Relaxed structures: Ba2LaTaO6

In Ba2LaTaO6, every O atom was replaced by S or Se. Each began in the structure of Ba2LaTaO6, and the atoms and the lattice relaxed within its symmetry.

Ba2LaTaS6 (R-3), relaxed in PBEsol (our DFT code):
{"group": "R-3", "cell": {"a": 7.334, "c": 16.901}, "sites": [["Ba", "6c", 0, 0, 0.2606], ["La", "3a", 0, 0, 0], ["S", "18f", 0.0317, 0.4396, 0.2486], ["Ta", "3b", 0, 0, 0.5]]}

Ba2LaTaS6 (R-3), relaxed in r2SCAN+D3(BJ) (our DFT code):
{"group": "R-3", "cell": {"a": 7.367, "c": 17.102}, "sites": [["Ba", "6c", 0, 0, 0.2578], ["La", "3a", 0, 0, 0], ["S", "18f", 0.0308, 0.4414, 0.2477], ["Ta", "3b", 0, 0, 0.5]]}

Ba2LaTaS6 (R-3), relaxed in HSE06 (our DFT code):
{"group": "R-3", "cell": {"a": 7.381, "c": 17.203}, "sites": [["Ba", "6c", 0, 0, 0.2613], ["La", "3a", 0, 0, 0], ["S", "18f", 0.0318, 0.442, 0.2478], ["Ta", "3b", 0, 0, 0.5]]}

Ba2LaTaSe6 (R-3), relaxed in PBEsol (our DFT code):
{"group": "R-3", "cell": {"a": 7.668, "c": 17.526}, "sites": [["Ba", "6c", 0, 0, 0.2631], ["La", "3a", 0, 0, 0], ["Se", "18f", 0.0307, 0.4351, 0.2494], ["Ta", "3b", 0, 0, 0.5]]}

Ba2LaTaSe6 (R-3), relaxed in BLYP (Quantum ESPRESSO):
{"group": "R-3", "cell": {"a": 7.881, "c": 18.445}, "sites": [["Ba", "6c", 0, 0, 0.2683], ["La", "3a", 0, 0, 0], ["Se", "18f", 0.0307, 0.4354, 0.2479], ["Ta", "3b", 0, 0, 0.5]]}

Ba2LaTaSe6 (R-3), relaxed in vdW-DF2 (VASP):
{"group": "R-3", "cell": {"a": 7.926, "c": 18.356}, "sites": [["Ba", "6c", 0, 0, 0.2614], ["La", "3a", 0, 0, 0], ["Se", "18f", 0.0296, 0.4336, 0.2482], ["Ta", "3b", 0, 0, 0.5]]}

Ba2LaTaSe6 (R-3), relaxed in r2SCAN+D3(BJ) (our DFT code):
{"group": "R-3", "cell": {"a": 7.702, "c": 17.717}, "sites": [["Ba", "6c", 0, 0, 0.26], ["La", "3a", 0, 0, 0], ["Se", "18f", 0.03, 0.4363, 0.2485], ["Ta", "3b", 0, 0, 0.5]]}

Ba2LaTaSe6 (R-3), relaxed in HSE06 (our DFT code):
{"group": "R-3", "cell": {"a": 7.721, "c": 17.882}, "sites": [["Ba", "6c", 0, 0, 0.2647], ["La", "3a", 0, 0, 0], ["Se", "18f", 0.031, 0.437, 0.2484], ["Ta", "3b", 0, 0, 0.5]]}
